Relaxed structures: CoCu

The outermost plane of Co on both faces of a (11-20) film of CoCu was replaced by Al, Ni or Ru. The film has 12 atoms in its cell. They relaxed, at the in-plane lattice that an earlier step gave it.

A (11-20) film of CoCu, about 7 Å thick, spin-polarized, relaxed in PBEsol (Quantum ESPRESSO):
12
Lattice="4.1686 0 0 0 4.249 0 0 0 19.1352" pbc="T T F"
Cu 2.084 0.724 6.494
Co 0 2.059 6.701
Cu 2.084 2.869 7.666
Co 0 4.228 7.693
Cu 2.084 0.732 8.945
Co 0 2.135 9.001
Co 0 0.01 10.134
Cu 2.084 2.856 10.19
Co 0 2.104 11.443
Cu 2.084 0.744 11.469
Co 0 4.183 12.435
Cu 2.084 2.849 12.641

A (11-20) film of CoCu, about 7 Å thick, with Al for the outermost Co, spin-polarized, relaxed in PBEsol (Quantum ESPRESSO):
12
Lattice="4.1686 0 0 0 4.249 0 0 0 19.1548" pbc="T T F"
Cu 2.084 0.647 6.477
Al 0 2.141 6.517
Co 0 0.019 7.704
Cu 2.084 2.824 7.694
Cu 2.084 0.713 8.945
Co 0 2.154 9.045
Co 0 0.03 10.109
Cu 2.084 2.837 10.21
Cu 2.084 0.7 11.461
Co 0 2.143 11.451
Al 0 0.017 12.638
Cu 2.084 2.772 12.678

A (11-20) film of CoCu, about 7 Å thick, with Ni for the outermost Co, spin-polarized, relaxed in PBEsol (Quantum ESPRESSO):
12
Lattice="4.1686 0 0 0 4.249 0 0 0 19.1548" pbc="T T F"
Cu 2.084 0.728 6.528
Ni 0 2.066 6.644
Cu 2.084 2.863 7.652
Co 0 4.229 7.778
Cu 2.084 0.73 8.977
Co 0 2.131 8.964
Co 0 0.006 10.19
Cu 2.084 2.854 10.177
Co 0 2.105 11.377
Cu 2.084 0.739 11.503
Ni 0 4.19 12.511
Cu 2.084 2.853 12.627

A (11-20) film of CoCu, about 7 Å thick, with Ru for the outermost Co, spin-polarized, relaxed in PBEsol (Quantum ESPRESSO):
12
Lattice="4.1686 0 0 0 4.249 0 0 0 19.1548" pbc="T T F"
Cu 2.084 0.666 6.449
Ru 0 2.109 6.535
Co 0 0.002 7.684
Cu 2.084 2.858 7.711
Cu 2.084 0.727 8.937
Co 0 2.137 9.028
Co 0 0.013 10.127
Cu 2.084 2.851 10.218
Cu 2.084 0.733 11.444
Co 0 2.126 11.471
Ru 0 4.233 12.619
Cu 2.084 2.791 12.706
